Tetragonal Sm4Co3Hg8Ga8 from first principles

The starting structure is that of Er4Co3Ga16 (P4/mmm), with Er replaced by Sm, and the Ga on one of its sites replaced by Hg.

Method
VASP relaxed the atoms and the lattice in PBE, with PBE PAW potentials (Co, Ga_d, Sm_3, Hg), a 520 eV cutoff, Gaussian smearing of 0.1 eV and 4×4×2 k-points along the computed cell's own vectors. The spins are collinear and spin–orbit coupling is left out, so no moment has an orbital part. An atom's moment is the part within a sphere round it, so the atoms' moments needn't add up to the cell's. In a test, such moments on V to Ni lay typically 0.2 to 0.4 μB from measured ordered moments. In a test, a search of spin orders like the one below ended with antiparallel spins for three in four known antiferromagnets, and with parallel ones for seven in eight ferromagnets.

Computing times, on virtual CPUs of a shared server
Method | k-points | Work | Runs | Total CPU time
PBE (VASP) | 4×4×2 | 1 cell of 23 atoms, relaxed | 3 | 5 h
A total includes any relaxation, mostly from another method's geometry, and further runs for band edges, spin states, other properties or references, whose cells and meshes can differ.

The 4f electrons of Sm are frozen in the core, as in Sm³⁺, so no computed moment includes theirs. By Hund's rules the free ion has 0.71 μB, from spin and orbit together, and a crystal's field can lower that. The PBE formation energy is against the pure elements, each relaxed by the same method, and has no fitted corrections. In a test on known compounds, such values lay typically 0.05 eV per atom from measured enthalpies, and over 0.18 in one case of ten. It doesn't show whether the crystal is stable against other compounds.

Structure
The crystal is tetragonal (P4/mmm). Its 23-atom cell in extended XYZ format, in Å:
23
Lattice="6.2789 0 0 0 6.2789 0 0 0 12.1056" pbc="T T T"
Co 3.139 0 6.053
Co 0 3.139 6.053
Co 3.139 3.139 0
Ga 3.139 3.139 2.422
Ga 3.139 3.139 9.683
Ga 0 0 2.113
Ga 0 0 9.992
Ga 4.895 4.895 0
Ga 1.384 1.384 0
Ga 4.895 1.384 0
Ga 1.384 4.895 0
Sm 3.139 0 2.12
Sm 3.139 0 9.985
Sm 0 3.139 9.985
Sm 0 3.139 2.12
Hg 4.711 4.711 4.514
Hg 1.568 1.568 4.514
Hg 4.711 1.568 7.592
Hg 1.568 4.711 7.592
Hg 1.568 1.568 7.592
Hg 4.711 4.711 7.592
Hg 4.711 1.568 4.514
Hg 1.568 4.711 4.514

Spin moments in μB, without the 4f electrons of Sm, in the same order of atoms:
PBE: 1.30 1.30 0.28 0.01 0.01 0.00 0.00 −0.01 −0.01 −0.01 −0.01 −0.01 −0.01 −0.01 −0.01 −0.01 −0.01 −0.01 −0.01 −0.01 −0.01 −0.01 −0.01

Results
Net spin moment of the 23-atom cell, without the 4f electrons of Sm: PBE gives 2.58 μB
Formation energy: PBE gives −0.254 eV/atom
Volume: PBE gives 20.75 Å³ per atom

In PBE the state given has parallel spins, and no gap or one of under 0.1 eV. Its spins started with sizes of 2.5 μB on Co. The crystal was first relaxed from a start with parallel spins, and one other pattern of signs was then tried at that geometry. The first state is the one given. The other had antiparallel spins that cancel, and lay 24 meV per atom of Co above it. An order that wasn't tried may lie lower. The relaxation kept the symmetry of the atoms and their starting spins. Any distortions of under 0.02 Å were then averaged out.